TaVN2 (P321)

TaVN2 was built from TaNbN2 (P321; itself made from TaN by substitution) by replacing Nb by V.

Structure relaxed by PBEsol in the program VASP. Relaxed separately: the machine-learned potential PET-OMAD-S.

Computing times, on virtual CPUs of a shared server
Method | k-points | One run
PBEsol (VASP) | 7×7×6 | 3.7 min on 2 CPUs
PET-OMAD-S | n/a | under 1 s on 1 CPU
One run is the wall time to compute the 12-atom cell from scratch, at fixed geometry with those k-points, plus any analysis of its bands, orbitals and charges, which differs between methods.

The density of states is a broadened average over interpolated bands, and can be 20% or more from the value at the Fermi level itself.

The crystal is trigonal (P321). Its primitive cell in POSCAR format:
TaVN2
1.0
5.0512 0 0
-2.5256 4.3745 0
0 0 5.5711
N V Ta
6 3 3
Direct
0.3789 0 0
0.6211 0.6211 0
0 0.3789 0
0.3956 0 0.5
0.6044 0.6044 0.5
0 0.3956 0.5
0 0 0
0.3333 0.6667 0.249
0.6667 0.3333 0.751
0.6667 0.3333 0.2462
0 0 0.5
0.3333 0.6667 0.7538

Formation energy (eV/atom): PBEsol gives −1.269, PET-OMAD-S gives −1.235
Volume per atom (Å³): PBEsol gives 10.26, PET-OMAD-S gives 10.27
Bulk modulus (GPa): PET-OMAD-S gives 296
Density of states within 0.4 eV of E_F (states/eV per atom): PBEsol gives 0.24

It has no band gap in PBEsol, and the states at the Fermi level are mainly V d.

At 0 K, PET-OMAD-S finds no imaginary vibration in a supercell of 48 atoms.